MgCdGe2Bi3As (P1)

This crystal was built from MgCdGe2As4 (I-4) by replacing 75% of the As by Bi in an ordered pattern.

Method
We optimised the atoms and lattice with plane-wave PBEsol in our DFT code. We then ran r2SCAN (VASP) on the result. For comparison we relaxed it with the machine-learned potential PET-OMat-S.

Computing times, on virtual CPUs of a shared AMD EPYC server
Method | k-points | One run
PBEsol (our DFT code) | 9×9×9 | 4.7 min on 2 CPUs
r2SCAN (VASP) | 9×9×9 | not given
HSE06 (our DFT code) | 9×9×9 | 2.9 min on 16 CPUs
PET-OMat-S | n/a | under 1 s on 1 CPU
One run is the wall time to compute the 8-atom cell from scratch, at fixed geometry with those k-points, plus any analysis of its bands, orbitals and charges, which differs between methods.

The density of states is a broadened average over interpolated bands, and can be 20% or more from the value at the Fermi level itself.

Properties
Property | Method and value
Formation energy (eV/atom) | PBEsol gives 0.083, PET-OMat-S gives 0.066
Volume per atom (Å³) | PBEsol gives 31.31, PET-OMat-S gives 33.19
Bulk modulus (GPa) | PET-OMat-S gives 33
Density of states within 0.4 eV of E_F (states/eV per atom) | PBEsol gives 0.14, r2SCAN gives 0.08

It has no band gap in PBEsol.

Stability
At 0 K, PET-OMat-S finds no imaginary vibration in a supercell of 64 atoms. In PBEsol it is unstable against its elements.

Structure
The crystal is triclinic (P1). Its primitive cell in extended XYZ format, in Å:
8
Lattice="-3.2295 6.1399 -3.2155 3.2636 6.0486 3.0107 3.2832 -6.0311 -3.0651" pbc="T T T"
Mg 3.041 5.93 -3.08
Ge 0.096 6.073 -0.208
Ge 0.178 3.109 -3.157
Bi 1.726 7.621 1.346
Bi 1.838 -1.371 -1.48
Bi -1.565 7.597 -1.762
As 1.439 4.544 -1.597
Cd 3.249 3.252 -0.177